Relaxed structures: TiPtPb

In TiPtPb, every Pt atom was replaced by Ni or Pd. Each began in the structure of TiPtPb, and the atoms and the lattice relaxed within its symmetry.

TiPtPb (F-43m), relaxed in r2SCAN (VASP):
{"group": "F-43m", "cell": {"a": 6.298}, "sites": [["Pb", "4b", 0, 0, 0.5], ["Pt", "4c", 0.25, 0.25, 0.25], ["Ti", "4a", 0, 0, 0]]}

TiPtPb (F-43m), relaxed in SCAN+rVV10 (VASP):
{"group": "F-43m", "cell": {"a": 6.224}, "sites": [["Pb", "4b", 0, 0, 0.5], ["Pt", "4c", 0.25, 0.25, 0.25], ["Ti", "4a", 0, 0, 0]]}

TiPtPb (F-43m), relaxed in SCAN (GPAW):
{"group": "F-43m", "cell": {"a": 6.232}, "sites": [["Pb", "4b", 0, 0, 0.5], ["Pt", "4c", 0.25, 0.25, 0.25], ["Ti", "4a", 0, 0, 0]]}

TiPtPb (F-43m), relaxed in r2SCAN0 (VASP):
{"group": "F-43m", "cell": {"a": 6.243}, "sites": [["Pb", "4b", 0, 0, 0.5], ["Pt", "4c", 0.25, 0.25, 0.25], ["Ti", "4a", 0, 0, 0]]}

TiNiPb (F-43m), relaxed in PBEsol (VASP):
{"group": "F-43m", "cell": {"a": 5.965}, "sites": [["Ni", "4c", 0.25, 0.25, 0.25], ["Pb", "4b", 0, 0, 0.5], ["Ti", "4a", 0, 0, 0]]}

TiNiPb (F-43m), relaxed in SCAN+rVV10 (VASP):
{"group": "F-43m", "cell": {"a": 5.948}, "sites": [["Ni", "4c", 0.25, 0.25, 0.25], ["Pb", "4b", 0, 0, 0.5], ["Ti", "4a", 0, 0, 0]]}

TiNiPb (F-43m), relaxed in SCAN (GPAW):
{"group": "F-43m", "cell": {"a": 5.958}, "sites": [["Ni", "4c", 0.25, 0.25, 0.25], ["Pb", "4b", 0, 0, 0.5], ["Ti", "4a", 0, 0, 0]]}

TiNiPb (F-43m), relaxed in r2SCAN0 (VASP):
{"group": "F-43m", "cell": {"a": 5.942}, "sites": [["Ni", "4c", 0.25, 0.25, 0.25], ["Pb", "4b", 0, 0, 0.5], ["Ti", "4a", 0, 0, 0]]}

TiNiPb (F-43m), relaxed in HSE06 (VASP):
{"group": "F-43m", "cell": {"a": 5.966}, "sites": [["Ni", "4c", 0.25, 0.25, 0.25], ["Pb", "4b", 0, 0, 0.5], ["Ti", "4a", 0, 0, 0]]}

TiNiPb (F-43m), relaxed in LDA (SIESTA):
{"group": "F-43m", "cell": {"a": 5.923}, "sites": [["Ni", "4c", 0.25, 0.25, 0.25], ["Pb", "4b", 0, 0, 0.5], ["Ti", "4a", 0, 0, 0]]}

TiPdPb (F-43m), relaxed in r2SCAN (VASP):
{"group": "F-43m", "cell": {"a": 6.275}, "sites": [["Pb", "4b", 0, 0, 0.5], ["Pd", "4c", 0.25, 0.25, 0.25], ["Ti", "4a", 0, 0, 0]]}

TiPdPb (F-43m), relaxed in PBEsol (VASP):
{"group": "F-43m", "cell": {"a": 6.228}, "sites": [["Pb", "4b", 0, 0, 0.5], ["Pd", "4c", 0.25, 0.25, 0.25], ["Ti", "4a", 0, 0, 0]]}

TiPdPb (F-43m), relaxed in LDA (GPAW):
{"group": "F-43m", "cell": {"a": 6.164}, "sites": [["Pb", "4b", 0, 0, 0.5], ["Pd", "4c", 0.25, 0.25, 0.25], ["Ti", "4a", 0, 0, 0]]}

TiPdPb (F-43m), relaxed in SCAN+rVV10 (VASP):
{"group": "F-43m", "cell": {"a": 6.212}, "sites": [["Pb", "4b", 0, 0, 0.5], ["Pd", "4c", 0.25, 0.25, 0.25], ["Ti", "4a", 0, 0, 0]]}

TiPdPb (F-43m), relaxed in SCAN (GPAW):
{"group": "F-43m", "cell": {"a": 6.229}, "sites": [["Pb", "4b", 0, 0, 0.5], ["Pd", "4c", 0.25, 0.25, 0.25], ["Ti", "4a", 0, 0, 0]]}

TiPdPb (F-43m), relaxed in r2SCAN0 (VASP):
{"group": "F-43m", "cell": {"a": 6.219}, "sites": [["Pb", "4b", 0, 0, 0.5], ["Pd", "4c", 0.25, 0.25, 0.25], ["Ti", "4a", 0, 0, 0]]}

TiNiPb (F-43m), held on the lattice of TiPtPb, spin-polarized, relaxed in r2SCAN (VASP):
{"group": "F-43m", "cell": {"a": 6.298}, "sites": [["Ni", "4c", 0.25, 0.25, 0.25], ["Pb", "4b", 0, 0, 0.5], ["Ti", "4a", 0, 0, 0]]}

TiNiPb (F-43m), held on the lattice of TiPtPb, spin-polarized, relaxed in PBEsol (VASP):
{"group": "F-43m", "cell": {"a": 6.258}, "sites": [["Ni", "4c", 0.25, 0.25, 0.25], ["Pb", "4b", 0, 0, 0.5], ["Ti", "4a", 0, 0, 0]]}

TiNiPb (F-43m), held on the lattice of TiPtPb, spin-polarized, relaxed in SCAN+rVV10 (VASP):
{"group": "F-43m", "cell": {"a": 6.224}, "sites": [["Ni", "4c", 0.25, 0.25, 0.25], ["Pb", "4b", 0, 0, 0.5], ["Ti", "4a", 0, 0, 0]]}

TiNiPb (F-43m), held on the lattice of TiPtPb, spin-polarized, relaxed in SCAN (GPAW):
{"group": "F-43m", "cell": {"a": 6.232}, "sites": [["Ni", "4c", 0.25, 0.25, 0.25], ["Pb", "4b", 0, 0, 0.5], ["Ti", "4a", 0, 0, 0]]}

TiNiPb (F-43m), held on the lattice of TiPtPb, spin-polarized, relaxed in r2SCAN0 (VASP):
{"group": "F-43m", "cell": {"a": 6.243}, "sites": [["Ni", "4c", 0.25, 0.25, 0.25], ["Pb", "4b", 0, 0, 0.5], ["Ti", "4a", 0, 0, 0]]}

TiNiPb (F-43m), held on the lattice of TiPtPb, spin-polarized, relaxed in HSE06 (VASP):
{"group": "F-43m", "cell": {"a": 6.264}, "sites": [["Ni", "4c", 0.25, 0.25, 0.25], ["Pb", "4b", 0, 0, 0.5], ["Ti", "4a", 0, 0, 0]]}

TiNiPb (F-43m), held on the lattice of TiPtPb, spin-polarized, relaxed in LDA (SIESTA):
{"group": "F-43m", "cell": {"a": 6.225}, "sites": [["Ni", "4c", 0.25, 0.25, 0.25], ["Pb", "4b", 0, 0, 0.5], ["Ti", "4a", 0, 0, 0]]}
